Relaxed structures: ZrSnS4

In ZrSnS4, every S atom was replaced by Se or Te. Each began in the structure of ZrSnS4, and the atoms and the lattice relaxed within its symmetry.

ZrSnSe4 (P-3m1), relaxed in LDA (CP2K):
{"group": "P-3m1", "cell": {"a": 3.75, "c": 11.956}, "sites": [["Se", "2d", "1/3", "2/3", 0.1325], ["Se", "2d", "1/3", "2/3", 0.6304], ["Sn", "1a", 0, 0, 0], ["Zr", "1b", 0, 0, 0.5]]}

ZrSnTe4 (P-3m1), relaxed in LDA (CP2K):
{"group": "P-3m1", "cell": {"a": 3.986, "c": 13.001}, "sites": [["Sn", "1a", 0, 0, 0], ["Te", "2d", "1/3", "2/3", 0.1366], ["Te", "2d", "1/3", "2/3", 0.6336], ["Zr", "1b", 0, 0, 0.5]]}

ZrSnSe4 (P-3m1), held on the lattice of ZrSnS4, relaxed in PBE+D3(BJ) (VASP):
{"group": "P-3m1", "cell": {"a": 3.65, "c": 11.502}, "sites": [["Se", "2d", "1/3", "2/3", 0.1417], ["Se", "2d", "1/3", "2/3", 0.6406], ["Sn", "1a", 0, 0, 0], ["Zr", "1b", 0, 0, 0.5]]}

ZrSnSe4 (P-3m1), held on the lattice of ZrSnS4, relaxed in LDA (CP2K):
{"group": "P-3m1", "cell": {"a": 3.609, "c": 11.255}, "sites": [["Se", "2d", "1/3", "2/3", 0.1421], ["Se", "2d", "1/3", "2/3", 0.6421], ["Sn", "1a", 0, 0, 0], ["Zr", "1b", 0, 0, 0.5]]}
